Relaxed structures: AuS

Films of AuS with (10-10) faces were cut to different thicknesses. Each has the bulk's composition, and bare surfaces. The in-plane lattice was held at the bulk's, and all atoms relaxed.

AuS (P63mc), relaxed in PBEsol (GPAW):
{"group": "P6_3mc", "cell": {"a": 3.838, "c": 6.786}, "sites": [["Au", "2b", "1/3", "2/3", 0.0134], ["S", "2b", "1/3", "2/3", 0.3616]]}

The (10-10) surface of AuS (P63mc), 6.6 Å film, relaxed in PBEsol (GPAW):
8
Lattice="3.8383 0 0 0 6.7866 0 0 0 17.4013" pbc="T T F"
S 1.919 4.353 6.239
Au 1.919 6.497 7.104
Au 0 3.415 7.334
S 0 1.005 7.694
S 0 4.398 9.708
Au 0 0.022 10.067
Au 1.919 3.104 10.298
S 1.919 0.959 11.163

The (10-10) surface of AuS (P63mc), 9.9 Å film, relaxed in PBEsol (GPAW):
12
Lattice="3.8383 0 0 0 6.7866 0 0 0 20.7022" pbc="T T F"
S 1.919 4.313 6.336
Au 1.919 6.473 7.172
Au 0 3.426 7.418
S 0 1.039 7.593
S 0 4.325 9.745
Au 0 6.722 9.828
Au 1.919 3.329 10.874
S 1.919 0.931 10.957
S 1.919 4.432 13.109
Au 1.919 0.033 13.284
Au 0 3.08 13.53
S 0 0.92 14.366

The (10-10) surface of AuS (P63mc), 13.2 Å film, relaxed in PBEsol (GPAW):
16
Lattice="3.8383 0 0 0 6.7866 0 0 0 24.0032" pbc="T T F"
S 1.919 4.359 6.331
Au 1.919 6.493 7.242
Au 0 3.482 7.419
S 0 1.097 7.515
Au 0 6.681 9.699
S 0 4.279 9.799
S 1.919 0.889 10.902
Au 1.919 3.259 10.884
S 1.919 4.282 13.101
Au 1.919 6.653 13.119
S 0 0.886 14.204
Au 0 3.287 14.304
S 0 4.491 16.488
Au 0 0.089 16.584
Au 1.919 3.1 16.762
S 1.919 0.965 17.672
